Computed properties of PdInAgCu (P4mm)

PdInAgCu was modelled from PdAuAgCu (P4mm) by replacing Au by In.

Method
r2SCAN: meta-GGA DFT (our DFT code), gave the structure
HSE06: hybrid DFT (our DFT code), relaxed for itself

Computing times, on virtual CPUs of a shared AMD EPYC server
Method | k-points | One run
r2SCAN (our DFT code) | 13×13×5 | 46 s on 1 CPU
r2SCAN+D3(BJ)-ATM+SOC (our DFT code) | 13×13×5 | 70 s on 1 CPU
MS-PBEl (VASP) | 13×13×5 | not given
HSE06 (our DFT code) | 11×11×4 | 41 s on 4 CPUs
One run is the wall time to compute the 4-atom cell from scratch, at fixed geometry with those k-points, plus any analysis of its bands, orbitals and charges, which differs between methods.

The cell's proportions changed by 48% as it relaxed. A machine-learned potential finds that this structure, once disturbed, distorts and gains at least 17 meV per atom. The plasma energy is the unscreened one, from the bands' slopes on the Fermi surface, which was sampled on a fine grid of its own, and not on the k-mesh. It is not the plasmon's energy, which is shifted by transitions between bands. Among metals that have been measured, Drude fits to optical data mostly come within 10% of such values for simple and noble metals. They are up to about 40% lower for transition metals and their compounds, and lower still for strongly correlated ones. The mean over directions is a root mean square. The product ρλ of resistivity and mean free path follows from the Fermi surface alone, which was sampled on a fine grid of its own, and not on the k-mesh. It assumes one mean free path λ for all electrons, and gives neither ρ nor λ by itself. The smaller it is, the less resistivity a thin film's or wire's surfaces add. As a guide to real films it is rough: among metals that have been measured, fits to resistivity against thickness match it for some, and are larger for most, at times tenfold. The mean over directions is a harmonic one. HSE06 tends to make a metal's bands too wide and its moments too large, so a GGA is often nearer to measurement.

Properties
Property | Method and value
Formation energy (eV/atom) | r2SCAN gives −0.089, HSE06 gives −0.173
Volume per atom (Å³) | r2SCAN gives 16.33, HSE06 gives 16.61
Drude plasma energy (mean over directions), in eV | r2SCAN gives 7.50
Resistivity times mean free path, ρλ (mean over directions), in 10⁻¹⁶ Ω m² | r2SCAN gives 9.24

It has no band gap in r2SCAN. It has none in HSE06 either.

Stability
At 0 K, PBEsol in our DFT code finds it unstable against strain.

Structure
{"space_group": "P4mm (No. 99)", "abc_angstrom": [3.363, 3.363, 5.774], "angles": [90, 90, 90], "sites": [["Cu", "1b", 0.5, 0.5, 0.207], ["Pd", "1a", 0, 0, 0.9965], ["Ag", "1b", 0.5, 0.5, 0.7384], ["In", "1a", 0, 0, 0.4619]]}